Computed properties of Mg2ZrGeN4 (Pmn21)

This crystal was derived from Mg2SnGeN4 (Pmn21) by replacing Sn by Zr.

How was it computed?
Our DFT code relaxed the cell in r2SCAN, with our DFT code's soft PAW datasets, plane waves to 500 eV, Gaussian smearing of 0.02 eV. That geometry also served for the hybrid HSE06 (our DFT code). A copy was also relaxed with PBEsol (our DFT code).

Computing times, on virtual CPUs of a shared Intel Xeon server
Method | k-points | One run
r2SCAN (our DFT code) | 4×4×5 | 2 min on 1 CPU
PBEsol (our DFT code) | 4×4×5 | 73 s on 1 CPU
mBJ (VASP) | 4×4×5 | not given
TASK (GPAW) | 4×4×5 | not given
HSE06 (our DFT code) | 2×3×3 | 2 min on 1 CPU
HSE12s (our DFT code) | 2×3×3 | 1.9 min on 1 CPU
One run is the wall time to compute the 16-atom cell from scratch, at fixed geometry with those k-points, plus any analysis of its bands, orbitals and charges, which differs between methods.

What does the calculation predict?
Property | r2SCAN | HSE06 | PBEsol
Band gap (eV) | 3.36 | 4.16 | 2.85
Formation energy (eV/atom) | −1.071 | n/a | −0.965
Volume per atom (Å³) | 12.85 | n/a | 12.82
Mean static permittivity | 10.4 | n/a | 11.0
Bulk modulus (GPa) | n/a | n/a | 138
Harmonic-mean electron mass (m_e) | 0.923 | n/a | 0.927

In r2SCAN the gap is nearly direct; the valence edge is mainly N p.

What is known of its stability?
At 0 K, r2SCAN finds no imaginary vibration at the zone centre.

Where are the atoms?
data_Mg2ZrGeN4
_symmetry_space_group_name_H-M 'Pmn21'
_symmetry_Int_Tables_number 31
_cell_length_a 6.745
_cell_length_b 5.857
_cell_length_c 5.206
_cell_angle_alpha 90
_cell_angle_beta 90
_cell_angle_gamma 90
loop_
_atom_site_label
_atom_site_fract_x
_atom_site_fract_y
_atom_site_fract_z
N1 0 0.6347 0.8946
N2 0 0.3261 0.3625
N3 0.2334 0.1806 0.899
Mg1 0.2514 0.1649 0.4943
Ge1 0 0.3262 0.0038
Zr1 0 0.6547 0.494

Mg has 4 N at 2.06 to 2.11 Å; Zr has 4 N at 2.04 to 2.10 Å; Ge has 4 N at 1.87 to 1.89 Å.